Relaxed structures: GeTe

Films of GeTe with (11-20) faces were cut to different thicknesses. Each has the bulk's composition, and bare surfaces. The in-plane lattice was held at the bulk's, and all atoms relaxed.

The (11-20) surface of GeTe (R3m), 8.5 Å film, relaxed in PBE:
8
Lattice="6.0889 0.0019 0 -0.2225 4.3774 0 0 0 19.3388" pbc="T T F"
Te 5.775 2.293 6.399
Ge 3.021 2.276 6.816
Ge 0.01 0.079 8.197
Te 2.875 0.101 8.596
Te 5.808 2.291 10.743
Ge 2.943 2.268 11.142
Ge 0.088 0.087 12.523
Te 2.842 0.103 12.94

The (11-20) surface of GeTe (R3m), 10.6 Å film, relaxed in PBE:
10
Lattice="6.0889 0.0019 0 -0.2225 4.3774 0 0 0 21.4517" pbc="T T F"
Te 5.731 2.34 6.551
Ge 3.082 2.258 6.745
Ge 6.033 0.075 8.47
Te 2.869 0.081 8.587
Ge 3.122 2.202 10.726
Te 5.76 2.357 10.726
Te 2.869 0.081 12.865
Ge 6.033 0.075 12.982
Ge 3.082 2.258 14.707
Te 5.731 2.34 14.9
